Relaxed structures: Pd3In

Films of Pd3In with (311) faces were cut to different thicknesses. Each has the bulk's composition, and bare surfaces. The in-plane lattice was held at the bulk's, and all atoms relaxed.

The (311) surface of Pd3In (Pm-3m), 3.6 Å film, relaxed in r2SCAN:
12
Lattice="5.6557 0 0 -2.8279 9.3789 0 0 0 15.394" pbc="T T F"
In 0 6.894 6.524
Pd 1.413 2.164 6.62
Pd 4.243 2.164 6.62
Pd 2.828 6.836 6.561
Pd 0 4.263 7.697
In 2.828 4.263 7.697
Pd -1.414 8.953 7.697
Pd 1.414 8.953 7.697
Pd 2.828 1.69 8.833
Pd -1.413 6.362 8.774
Pd 1.413 6.362 8.774
In 0 1.633 8.87

The (311) surface of Pd3In (Pm-3m), 3.6 Å film, relaxed in PBEsol:
12
Lattice="5.6145 0 0 -2.8072 9.3106 0 0 0 15.394" pbc="T T F"
In 0 6.847 6.488
Pd 1.393 2.134 6.647
Pd 4.221 2.134 6.647
Pd 2.807 6.806 6.558
Pd 0 4.232 7.697
In 2.807 4.232 7.697
Pd -1.404 8.887 7.697
Pd 1.404 8.887 7.697
Pd -1.393 6.33 8.747
Pd 1.393 6.33 8.747
Pd 2.807 1.658 8.836
In 0 1.617 8.906

The (311) surface of Pd3In (Pm-3m), 4.8 Å film, relaxed in r2SCAN:
16
Lattice="5.6557 0 0 -2.8279 9.3789 0 0 0 16.591" pbc="T T F"
In 0 6.887 6.613
Pd 1.406 2.137 6.713
Pd 4.25 2.137 6.713
Pd 2.828 6.755 6.668
In 2.828 4.253 7.573
Pd 0 4.392 7.553
Pd -1.411 8.963 7.618
Pd 1.411 8.963 7.618
Pd 2.828 1.577 9.038
In 0 1.715 9.018
Pd -1.411 6.385 8.973
Pd 1.411 6.385 8.973
Pd 1.422 3.831 9.878
Pd 4.233 3.831 9.878
Pd 2.828 8.592 9.923
In 0 8.46 9.978

The (311) surface of Pd3In (Pm-3m), 4.8 Å film, relaxed in PBEsol:
16
Lattice="5.6145 0 0 -2.8072 9.3106 0 0 0 16.591" pbc="T T F"
In 0 6.837 6.593
Pd 1.391 2.111 6.737
Pd 4.223 2.111 6.737
Pd 2.807 6.743 6.682
In 2.807 4.237 7.548
Pd 0 4.351 7.554
Pd -1.394 8.901 7.639
Pd 1.394 8.901 7.639
Pd 2.807 1.574 9.037
In 0 1.688 9.043
Pd -1.394 6.334 8.952
Pd 1.394 6.334 8.952
Pd 1.416 3.814 9.854
Pd 4.199 3.814 9.854
Pd 2.807 8.493 9.909
In 0 8.398 9.998

The (311) surface of Pd3In (Pm-3m), 6.0 Å film, relaxed in r2SCAN:
20
Lattice="5.6557 0 0 -2.8279 9.3789 0 0 0 17.788" pbc="T T F"
In 0 6.874 6.541
Pd 1.413 2.147 6.622
Pd 4.243 2.147 6.622
Pd 2.828 6.756 6.596
Pd 0 4.336 7.611
In 2.828 4.257 7.649
Pd -1.417 8.937 7.698
Pd 1.417 8.937 7.698
In 0 1.705 8.894
Pd 2.828 1.705 8.894
Pd -1.414 6.395 8.894
Pd 1.414 6.395 8.894
Pd 1.411 3.852 10.09
Pd 4.245 3.852 10.09
In 0 8.532 10.139
Pd 2.828 8.453 10.177
Pd 1.413 1.263 11.166
Pd 4.243 1.263 11.166
In 2.828 5.916 11.247
Pd 0 6.033 11.192

The (311) surface of Pd3In (Pm-3m), 6.0 Å film, relaxed in PBEsol:
20
Lattice="5.6145 0 0 -2.8072 9.3106 0 0 0 17.788" pbc="T T F"
In 0 6.822 6.548
Pd 1.402 2.118 6.635
Pd 4.212 2.118 6.635
Pd 2.807 6.741 6.62
In 2.807 4.234 7.633
Pd 0 4.294 7.626
Pd -1.403 8.878 7.712
Pd 1.403 8.878 7.712
In 0 1.693 8.894
Pd 2.807 1.693 8.894
Pd -1.404 6.348 8.894
Pd 1.404 6.348 8.894
Pd 1.404 3.818 10.076
Pd 4.211 3.818 10.076
Pd 2.807 8.402 10.162
In 0 8.462 10.155
Pd 1.402 1.267 11.153
Pd 4.212 1.267 11.153
In 2.807 5.875 11.24
Pd 0 5.956 11.168

The (311) surface of Pd3In (Pm-3m), 7.2 Å film, relaxed in r2SCAN:
24
Lattice="5.6557 0 0 -2.8279 9.3789 0 0 0 18.9851" pbc="T T F"
Pd 2.828 6.76 6.623
In 0 6.867 6.566
Pd 1.411 2.146 6.66
Pd 4.245 2.146 6.66
Pd 0 4.344 7.621
In 2.828 4.261 7.622
Pd -1.412 8.939 7.65
Pd 1.412 8.939 7.65
In 0 1.702 8.937
Pd 2.828 1.659 8.946
Pd -1.412 6.388 8.942
Pd 1.412 6.388 8.942
Pd 1.412 3.844 10.043
Pd 4.244 3.844 10.043
In 0 8.53 10.048
Pd 2.828 8.573 10.039
Pd 1.412 1.293 11.335
Pd 4.244 1.293 11.335
Pd 0 5.888 11.364
In 2.828 5.97 11.363
Pd -1.411 8.085 12.326
Pd 1.411 8.085 12.326
In 0 3.365 12.419
Pd 2.828 3.472 12.362

The (311) surface of Pd3In (Pm-3m), 7.2 Å film, relaxed in PBEsol:
24
Lattice="5.6145 0 0 -2.8072 9.3106 0 0 0 18.9851" pbc="T T F"
Pd 2.807 6.744 6.649
In 0 6.817 6.577
Pd 1.398 2.12 6.675
Pd 4.216 2.12 6.675
In 2.807 4.239 7.621
Pd 0 4.299 7.642
Pd -1.404 8.887 7.668
Pd 1.404 8.887 7.668
In 0 1.692 8.947
Pd 2.807 1.666 8.947
Pd -1.401 6.337 8.939
Pd 1.401 6.337 8.939
Pd 1.401 3.82 10.046
Pd 4.213 3.82 10.046
In 0 8.465 10.039
Pd 2.807 8.491 10.039
Pd 1.404 1.27 11.317
Pd 4.211 1.27 11.317
Pd 0 5.858 11.343
In 2.807 5.918 11.364
Pd 2.807 3.413 12.336
Pd -1.398 8.037 12.31
Pd 1.398 8.037 12.31
In 0 3.34 12.408
